CoRu5Sn6 (C2/m)

This crystal was built from FeSn (P6/mmm) by replacing 83.3% of the Fe by Ru in an ordered pattern, then replacing Fe by Co.

Our DFT code relaxed the cell in r2SCAN, with our DFT code's soft PAW datasets, plane waves to 500 eV, Gaussian smearing of 0.1 eV. A copy was also relaxed with the hybrid HSE06 (our DFT code) and PBEsol (our DFT code).

Computing times, on virtual CPUs of a shared AMD EPYC server
Method | k-points | One run
r2SCAN (our DFT code) | 6×5×5 | 2.6 min on 2 CPUs
PBEsol (our DFT code) | 6×5×5 | 2 min on 2 CPUs
r2SCAN+rVV10 (our DFT code) | 6×5×5 | 1.7 min on 2 CPUs
HSE06 (our DFT code) | 6×5×5 | 1.8 min on 16 CPUs
HISS (our DFT code) | 6×5×5 | 2 min on 16 CPUs
PBEsol+DMFT (w2dynamics) | 8×6×6 | not given
One run is the wall time to compute the 12-atom cell from scratch, at fixed geometry with those k-points, plus any analysis of its bands, orbitals and charges, which differs between methods. DMFT's k-points and times are for primitive cells, which can have fewer atoms, and one run covers its bands and all the iterations of its loop.

r2SCAN tends to overstate a metal's moments. HSE06 tends to make a metal's bands too wide and its moments too large, so a GGA is often nearer to measurement. The spins were started parallel, and another order may lie lower. A review of the runs doubts the spin moment per atom and formation energy from PBEsol (CP2K), as the run may have ended in a false, metastable or unconverged electronic or spin state.

The crystal is monoclinic (C2/m). Its primitive cell in POSCAR format:
CoRu5Sn6
1.0
5.4168 -0.1535 0
2.5782 4.8229 4.3912
-2.5782 -4.8229 4.3912
Ru Co Sn
5 1 6
Direct
0.4764 0.9914 0.0086
0.5236 0.5086 0.4914
0 0.25 0.75
0 0.75 0.25
0.5 0.25 0.75
0.5 0.75 0.25
0.9765 0.0026 0.9974
0.0235 0.4974 0.5026
0.671 0.586 0.9099
0.671 0.0901 0.414
0.329 0.4099 0.086
0.329 0.914 0.5901

At 0 K, the machine-learned potential SevenNet-l3i5 finds no imaginary vibration in a supercell of 24 atoms.

Formation energy (eV/atom): r2SCAN gives −0.040, HSE06 gives −0.193, PBEsol gives −0.027
Spin moment per atom (μB): r2SCAN gives 0.39, HSE06 gives 0.44, PBEsol gives 0.20
Volume per atom (Å³): r2SCAN gives 19.41, HSE06 gives 19.30, PBEsol gives 18.91
Bulk modulus (GPa): r2SCAN gives 145

It has no band gap in r2SCAN, and the states at the Fermi level are mainly Ru d and Sn p. It has none in HSE06 or HISS either. Local-orbital PBEsol in the program CP2K disagrees on the spin moment per atom, giving 0.00 μB. Dynamical mean-field theory (PBEsol+DMFT in w2dynamics; U = 7.3 eV and J = 0.88 eV on Co d; U = 4.7 eV and J = 0.62 eV on Ru d) describes the paramagnet at 600 K. Such results depend on U and J. The paramagnet is a metal whose quasiparticles are damped, so its mass enhancement is rough. It has a mass enhancement of 2.2 and unscreened d moments of up to 1.3 μB.